Orthorhombic LiDy3Cr2Co from first principles

The starting structure is that of Tb3Co3Ga (Cmcm), with Tb replaced by Dy, the Co on one of its sites replaced by Cr, and Ga replaced by Li.

VASP relaxed the atoms and the lattice in PBE, with PBE PAW potentials (Li_sv, Cr_pv, Co, Dy_3), a 520 eV cutoff, Gaussian smearing of 0.1 eV and 7×7×2 k-points along the computed cell's own vectors. The spins are collinear and spin–orbit coupling is left out, so no moment has an orbital part. An atom's moment is the part within a sphere round it, so the atoms' moments needn't add up to the cell's. In a test, such moments on V to Ni lay typically 0.2 to 0.4 μB from measured ordered moments. In a test, a search of spin orders like the one below ended with antiparallel spins for three in four known antiferromagnets, and with parallel ones for seven in eight ferromagnets.

Computing times, on virtual CPUs of a shared Intel Xeon server
Method | k-points | Work | Runs | Total CPU time
PBE (VASP) | 7×7×2 | 1 cell of 14 atoms, relaxed | 9 | 12 h
A total includes any relaxation, mostly from another method's geometry, and further runs for band edges, spin states, other properties or references, whose cells and meshes can differ.

The 4f electrons of Dy are frozen in the core, as in Dy³⁺, so no computed moment includes theirs. By Hund's rules the free ion has 10 μB, from spin and orbit together, and a crystal's field can lower that. The PBE formation energy is against the pure elements, each relaxed by the same method, and has no fitted corrections. In a test on known compounds, such values lay typically 0.05 eV per atom from measured enthalpies, and over 0.18 in one case of ten.

The crystal is orthorhombic (Cmcm). Its 14-atom cell in POSCAR format:
LiDy3Cr2Co
1.0
2.1878 -5.3493 0
2.1878 5.3493 0
0 0 12.895
Li Cr Co Dy
2 4 2 6
Direct
0.5 0.5 0
0.5 0.5 0.5
0.089 0.911 0.8913
0.911 0.089 0.1087
0.089 0.911 0.6087
0.911 0.089 0.3913
0.2271 0.7729 0.75
0.7729 0.2271 0.25
0.7898 0.2102 0.8853
0.2102 0.7898 0.1147
0.7898 0.2102 0.6147
0.2102 0.7898 0.3853
0.4989 0.5011 0.75
0.5011 0.4989 0.25

Spin moments in μB, without the 4f electrons of Dy, in the same order of atoms:
PBE: −0.01 −0.01 3.17 3.17 3.17 3.17 0.05 0.05 −0.01 −0.01 −0.01 −0.01 0.00 0.00

Property | Method and value
Net spin moment of the 14-atom cell, without the 4f electrons of Dy | PBE gives 13.80 μB
Formation energy | PBE gives 0.236 eV/atom
Volume | PBE gives 21.56 Å³ per atom

In PBE the state given has parallel spins, and no gap or one of under 0.1 eV. Its spins started with sizes of 3 μB on Cr and 2.5 μB on Co. The crystal was first relaxed from a start with parallel spins, and two other patterns of signs were then tried at that geometry. The first state is the one given. The nearest other had antiparallel spins that cancel, and lay 30 meV per atom of Cr above it. An order that wasn't tried may lie lower. The relaxation kept the symmetry of the atoms and their starting spins. Any distortions of under 0.02 Å were then averaged out.

As the formation energy is positive, the crystal is unstable against its elements in this method.